Relaxed structures: Rb4SeTe

In Rb4SeTe, a fraction x of the Rb atoms was replaced by K. Every composition used one cell of 6 atoms with 4 of these sites, and the atoms and the lattice relaxed.

Rb4SeTe (R-3m), relaxed in mBEEF (VASP):
{"group": "R-3m", "cell": {"a": 5.902, "c": 28.88}, "sites": [["Rb", "6c", 0, 0, 0.129], ["Rb", "6c", 0, 0, 0.3792], ["Se", "3b", 0, 0, 0.5], ["Te", "3a", 0, 0, 0]]}

KRb3SeTe (R3m), relaxed in PBEsol (our DFT code):
{"group": "R3m", "cell": {"a": 5.742, "c": 28.177}, "sites": [["K", "3a", 0, 0, 0.8719], ["Rb", "3a", 0, 0, 0.1293], ["Rb", "3a", 0, 0, 0.379], ["Rb", "3a", 0, 0, 0.6203], ["Se", "3a", 0, 0, 0.5009], ["Te", "3a", 0, 0, 0.9986]]}

KRb3SeTe (R3m), relaxed in mBEEF (VASP):
{"group": "R3m", "cell": {"a": 5.839, "c": 28.649}, "sites": [["K", "3a", 0, 0, 0.872], ["Rb", "3a", 0, 0, 0.1295], ["Rb", "3a", 0, 0, 0.3789], ["Rb", "3a", 0, 0, 0.6202], ["Se", "3a", 0, 0, 0.501], ["Te", "3a", 0, 0, 0.9984]]}

KRb3SeTe (R3m), relaxed in LDA (SIESTA):
{"group": "R3m", "cell": {"a": 5.632, "c": 27.664}, "sites": [["K", "3a", 0, 0, 0.8715], ["Rb", "3a", 0, 0, 0.1296], ["Rb", "3a", 0, 0, 0.3793], ["Rb", "3a", 0, 0, 0.6202], ["Se", "3a", 0, 0, 0.5009], ["Te", "3a", 0, 0, 0.9985]]}

K2Rb2SeTe (R3m), relaxed in PBEsol (our DFT code):
{"group": "R3m", "cell": {"a": 5.683, "c": 27.824}, "sites": [["K", "3a", 0, 0, 0.3792], ["K", "3a", 0, 0, 0.8711], ["Rb", "3a", 0, 0, 0.1292], ["Rb", "3a", 0, 0, 0.6206], ["Se", "3a", 0, 0, 0.4995], ["Te", "3a", 0, 0, 0.0004]]}

K2Rb2SeTe (R3m), relaxed in mBEEF (VASP):
{"group": "R3m", "cell": {"a": 5.774, "c": 28.247}, "sites": [["K", "3a", 0, 0, 0.3792], ["K", "3a", 0, 0, 0.871], ["Rb", "3a", 0, 0, 0.1292], ["Rb", "3a", 0, 0, 0.6207], ["Se", "3a", 0, 0, 0.4995], ["Te", "3a", 0, 0, 0.0004]]}

K2Rb2SeTe (R3m), relaxed in r2SCAN+D3(BJ) (our DFT code):
{"group": "R3m", "cell": {"a": 5.702, "c": 27.918}, "sites": [["K", "3a", 0, 0, 0.1292], ["K", "3a", 0, 0, 0.6206], ["Rb", "3a", 0, 0, 0.3795], ["Rb", "3a", 0, 0, 0.8706], ["Se", "3a", 0, 0, 0.5005], ["Te", "3a", 0, 0, 0.9995]]}

K2Rb2SeTe (R3m), relaxed in LDA (SIESTA):
{"group": "R3m", "cell": {"a": 5.575, "c": 27.274}, "sites": [["K", "3a", 0, 0, 0.1294], ["K", "3a", 0, 0, 0.6206], ["Rb", "3a", 0, 0, 0.3795], ["Rb", "3a", 0, 0, 0.8704], ["Se", "3a", 0, 0, 0.5005], ["Te", "3a", 0, 0, 0.9995]]}

K3RbSeTe (R3m), relaxed in PBEsol (our DFT code):
{"group": "R3m", "cell": {"a": 5.619, "c": 27.442}, "sites": [["K", "3a", 0, 0, 0.1286], ["K", "3a", 0, 0, 0.3795], ["K", "3a", 0, 0, 0.6214], ["Rb", "3a", 0, 0, 0.8703], ["Se", "3a", 0, 0, 0.4988], ["Te", "3a", 0, 0, 0.0014]]}

K3RbSeTe (R3m), relaxed in mBEEF (VASP):
{"group": "R3m", "cell": {"a": 5.703, "c": 27.842}, "sites": [["K", "3a", 0, 0, 0.3785], ["K", "3a", 0, 0, 0.6205], ["K", "3a", 0, 0, 0.8715], ["Rb", "3a", 0, 0, 0.1297], ["Se", "3a", 0, 0, 0.5014], ["Te", "3a", 0, 0, 0.9984]]}

K3RbSeTe (R3m), relaxed in LDA (SIESTA):
{"group": "R3m", "cell": {"a": 5.513, "c": 26.856}, "sites": [["K", "3a", 0, 0, 0.3788], ["K", "3a", 0, 0, 0.6205], ["K", "3a", 0, 0, 0.8709], ["Rb", "3a", 0, 0, 0.1301], ["Se", "3a", 0, 0, 0.5013], ["Te", "3a", 0, 0, 0.9985]]}

K4SeTe (R-3m), relaxed in mBEEF (VASP):
{"group": "R-3m", "cell": {"a": 5.632, "c": 27.566}, "sites": [["K", "6c", 0, 0, 0.1291], ["K", "6c", 0, 0, 0.3793], ["Se", "3b", 0, 0, 0.5], ["Te", "3a", 0, 0, 0]]}

K4SeTe (R-3m), relaxed in LDA (SIESTA):
{"group": "R-3m", "cell": {"a": 5.443, "c": 26.648}, "sites": [["K", "6c", 0, 0, 0.1295], ["K", "6c", 0, 0, 0.3795], ["Se", "3b", 0, 0, 0.5], ["Te", "3a", 0, 0, 0]]}
